Relaxed structures: TiTaAl4

The amount of Zr in TiTaAl4 was varied, by putting it in place of one Ti atom in cells of 36 and 24 atoms. In each cell the atoms and the lattice relaxed.

TiTaAl4 (Amm2), relaxed in r2SCAN (VASP):
{"group": "Amm2", "cell": {"a": 3.981, "b": 3.909, "c": 12.165}, "sites": [["Al", "2a", 0, 0, 0.4988], ["Al", "2b", 0.5, 0, 0.3284], ["Al", "2b", 0.5, 0, 0.6744], ["Al", "2b", 0.5, 0, 0.9985], ["Ta", "2a", 0, 0, 0.1554], ["Ti", "2a", 0, 0, 0.8445]]}

Zr substituting for Ti in TiTaAl4 (Amm2), 16.7% Zr, relaxed in r2SCAN (VASP):
{"group": "Imm2", "cell": {"a": 7.985, "b": 11.759, "c": 12.242}, "sites": [["Al", "2a", 0, 0, 0.5013], ["Al", "2b", 0, 0.5, 0.002], ["Al", "4c", 0.2465, 0.5, 0.4985], ["Al", "4c", 0.2472, 0.5, 0.8277], ["Al", "4c", 0.2495, 0.5, 0.1719], ["Al", "4d", 0, 0.1686, 0.9986], ["Al", "4d", 0, 0.3331, 0.501], ["Al", "8e", 0.2455, 0.3311, 0.6726], ["Al", "8e", 0.2498, 0.1663, 0.8252], ["Al", "8e", 0.2499, 0.3337, 0.0017], ["Ta", "2a", 0, 0, 0.8449], ["Ta", "2b", 0, 0.5, 0.344], ["Ta", "4d", 0, 0.1677, 0.3463], ["Ta", "4d", 0, 0.3331, 0.8456], ["Ti", "2b", 0, 0.5, 0.6553], ["Ti", "4d", 0, 0.1656, 0.655], ["Ti", "4d", 0, 0.3323, 0.1551], ["Zr", "2a", 0, 0, 0.1552]]}

Zr substituting for Ti in TiTaAl4 (Amm2), 16.7% Zr, relaxed in PBE (VASP):
{"group": "Imm2", "cell": {"a": 8.03, "b": 11.818, "c": 12.322}, "sites": [["Al", "2a", 0, 0, 0.5014], ["Al", "2b", 0, 0.5, 0.0021], ["Al", "4c", 0.2465, 0.5, 0.4985], ["Al", "4c", 0.2471, 0.5, 0.8271], ["Al", "4c", 0.2495, 0.5, 0.1723], ["Al", "4d", 0, 0.1685, 0.9988], ["Al", "4d", 0, 0.3331, 0.5011], ["Al", "8e", 0.2455, 0.3311, 0.673], ["Al", "8e", 0.2499, 0.1663, 0.8247], ["Al", "8e", 0.25, 0.3336, 0.0018], ["Ta", "2a", 0, 0, 0.8451], ["Ta", "2b", 0, 0.5, 0.3443], ["Ta", "4d", 0, 0.1677, 0.3464], ["Ta", "4d", 0, 0.3331, 0.8458], ["Ti", "2b", 0, 0.5, 0.655], ["Ti", "4d", 0, 0.1656, 0.6547], ["Ti", "4d", 0, 0.3323, 0.1548], ["Zr", "2a", 0, 0, 0.1552]]}

Zr substituting for Ti in TiTaAl4 (Amm2), 25% Zr, relaxed in r2SCAN (VASP):
24
Lattice="-4.0018 1.9628 -6.133 4.0018 1.9628 -6.133 0 -7.8513 -0.0001" pbc="T T T"
Zr 0 -3.925 -10.361
Ti 0 -0.003 -10.363
Al -2.023 -3.924 -8.256
Al 2.023 -3.924 -8.256
Al -2.005 -0.002 -8.271
Al 2.005 -0.002 -8.271
Ta 0 -1.94 -8.024
Ta 0 1.941 -8.027
Al 0 -3.922 -6.127
Al -1.998 -1.963 -6.117
Al 1.998 -1.963 -6.117
Al 0 -0.003 -6.115
Al -1.975 1.963 -6.146
Al 1.975 1.963 -6.146
Ti 0 -5.887 -4.227
Ti 0 -1.966 -4.233
Al -1.968 -3.898 -4.017
Al 1.968 -3.898 -4.017
Al -1.966 -0.028 -4.011
Al 1.966 -0.028 -4.011
Ta 0 -3.912 -1.902
Ta 0 -0.013 -1.887
Al 0 -5.861 -0.018
Al 0 -1.99 -0.009

Zr substituting for Ti in TiTaAl4 (Amm2), 25% Zr, relaxed in PBE (VASP):
24
Lattice="-4.0248 1.972 -6.1746 4.0248 1.972 -6.1746 0 -7.8876 0.0001" pbc="T T T"
Zr 0 -3.942 -10.432
Ti 0 -0.003 -10.437
Al -2.035 -3.942 -8.319
Al 2.035 -3.942 -8.319
Al -2.016 -0.001 -8.333
Al 2.016 -0.001 -8.333
Ta 0 -1.949 -8.076
Ta 0 1.95 -8.078
Al 0 -3.94 -6.167
Al -2.01 -1.972 -6.158
Al 2.01 -1.972 -6.158
Al 0 -0.003 -6.154
Al -1.987 1.972 -6.187
Al 1.987 1.972 -6.187
Ti 0 -5.914 -4.261
Ti 0 -1.975 -4.266
Al -1.979 -3.916 -4.04
Al 1.979 -3.916 -4.04
Al -1.977 -0.028 -4.034
Al 1.977 -0.028 -4.034
Ta 0 -3.929 -1.912
Ta 0 -0.014 -1.896
Al 0 -5.888 -0.016
Al 0 -1.999 -0.006
